Relaxed structures: BaCr2GaO8

In BaCr2GaO8, the spins of the Cr atoms were started parallel, alternating in sign from one plane of Cr to the next, or absent. Indices refer to the conventional cell of the ordered crystal (P-3). The atoms, the lattice and the sizes of the moments relaxed in each state.

BaCr2GaO8 (P-3), spins ferromagnetic, unstable to distortion according to a learned potential, relaxed in PBEsol (VASP):
{"group": "P-3", "cell": {"a": 5.161, "c": 7.259}, "sites": [["Ba", "1a", 0, 0, 0], ["Cr", "2d", "1/3", "2/3", 0.2658], ["Ga", "1b", 0, 0, 0.5], ["O", "2d", "1/3", "2/3", 0.0394], ["O", "6g", 0.0659, 0.3255, 0.3326]]}

BaCr2GaO8 (P-3), no spin, relaxed in r2SCAN (VASP):
{"group": "P-3", "cell": {"a": 5.142, "c": 7.361}, "sites": [["Ba", "1a", 0, 0, 0], ["Cr", "2d", "1/3", "2/3", 0.2704], ["Ga", "1b", 0, 0, 0.5], ["O", "2d", "1/3", "2/3", 0.0453], ["O", "6g", 0.0566, 0.3254, 0.3363]]}

BaCr2GaO8 (P-3), no spin, relaxed in PBEsol (VASP):
{"group": "P-3", "cell": {"a": 5.14, "c": 7.278}, "sites": [["Ba", "1a", 0, 0, 0], ["Cr", "2d", "1/3", "2/3", 0.2661], ["Ga", "1b", 0, 0, 0.5], ["O", "2d", "1/3", "2/3", 0.0402], ["O", "6g", 0.0616, 0.3261, 0.333]]}
